Relaxed structures: CoPt2Cu2

A uniaxial stress strained CoPt2Cu2 along [0001]. Positive strain is tensile. Indices refer to the conventional cell of the ordered crystal (P-3m1). The atoms and the rest of the lattice relaxed, so that the only stress is the imposed one.

CoPt2Cu2 (P-3m1), -2.4% uniaxial strain along [0001], spin-polarized, relaxed in PBEsol (VASP) (doubtful):
{"group": "P-3m1", "cell": {"a": 2.682, "c": 10.267}, "sites": [["Co", "1a", 0, 0, 0], ["Cu", "2d", "1/3", "2/3", 0.593], ["Pt", "2d", "1/3", "2/3", 0.2004]]}

CoPt2Cu2 (P-3m1), -2.4% uniaxial strain along [0001], spin-polarized, relaxed in r2SCAN (VASP):
{"group": "P-3m1", "cell": {"a": 2.704, "c": 10.355}, "sites": [["Co", "1a", 0, 0, 0], ["Cu", "2d", "1/3", "2/3", 0.592], ["Pt", "2d", "1/3", "2/3", 0.2012]]}

CoPt2Cu2 (P-3m1), -1.2% uniaxial strain along [0001], spin-polarized, relaxed in PBEsol (VASP) (doubtful):
{"group": "P-3m1", "cell": {"a": 2.673, "c": 10.393}, "sites": [["Co", "1a", 0, 0, 0], ["Cu", "2d", "1/3", "2/3", 0.5933], ["Pt", "2d", "1/3", "2/3", 0.2]]}

CoPt2Cu2 (P-3m1), -1.2% uniaxial strain along [0001], spin-polarized, relaxed in r2SCAN (VASP):
{"group": "P-3m1", "cell": {"a": 2.694, "c": 10.482}, "sites": [["Co", "1a", 0, 0, 0], ["Cu", "2d", "1/3", "2/3", 0.5924], ["Pt", "2d", "1/3", "2/3", 0.2007]]}

CoPt2Cu2 (P-3m1), +1.2% uniaxial strain along [0001], spin-polarized, relaxed in PBEsol (VASP) (doubtful):
{"group": "P-3m1", "cell": {"a": 2.657, "c": 10.646}, "sites": [["Co", "1a", 0, 0, 0], ["Cu", "2d", "1/3", "2/3", 0.5938], ["Pt", "2d", "1/3", "2/3", 0.1993]]}

CoPt2Cu2 (P-3m1), +1.2% uniaxial strain along [0001], spin-polarized, relaxed in r2SCAN (VASP):
{"group": "P-3m1", "cell": {"a": 2.679, "c": 10.737}, "sites": [["Co", "1a", 0, 0, 0], ["Cu", "2d", "1/3", "2/3", 0.5928], ["Pt", "2d", "1/3", "2/3", 0.1998]]}

CoPt2Cu2 (P-3m1), +2.4% uniaxial strain along [0001], spin-polarized, relaxed in PBEsol (VASP) (doubtful):
{"group": "P-3m1", "cell": {"a": 2.65, "c": 10.772}, "sites": [["Co", "1a", 0, 0, 0], ["Cu", "2d", "1/3", "2/3", 0.594], ["Pt", "2d", "1/3", "2/3", 0.1989]]}

CoPt2Cu2 (P-3m1), +2.4% uniaxial strain along [0001], spin-polarized, relaxed in r2SCAN (VASP):
{"group": "P-3m1", "cell": {"a": 2.672, "c": 10.864}, "sites": [["Co", "1a", 0, 0, 0], ["Cu", "2d", "1/3", "2/3", 0.5929], ["Pt", "2d", "1/3", "2/3", 0.1994]]}

CoPt2Cu2 (P-3m1), +2.4% uniaxial strain along [0001], other dimensions held, spin-polarized, relaxed in PBEsol (VASP) (doubtful):
{"group": "P-3m1", "cell": {"a": 2.665, "c": 10.772}, "sites": [["Co", "1a", 0, 0, 0], ["Cu", "2d", "1/3", "2/3", 0.5942], ["Pt", "2d", "1/3", "2/3", 0.1987]]}

CoPt2Cu2 (P-3m1), +2.4% uniaxial strain along [0001], other dimensions held, spin-polarized, relaxed in r2SCAN (VASP):
{"group": "P-3m1", "cell": {"a": 2.686, "c": 10.864}, "sites": [["Co", "1a", 0, 0, 0], ["Cu", "2d", "1/3", "2/3", 0.593], ["Pt", "2d", "1/3", "2/3", 0.1993]]}
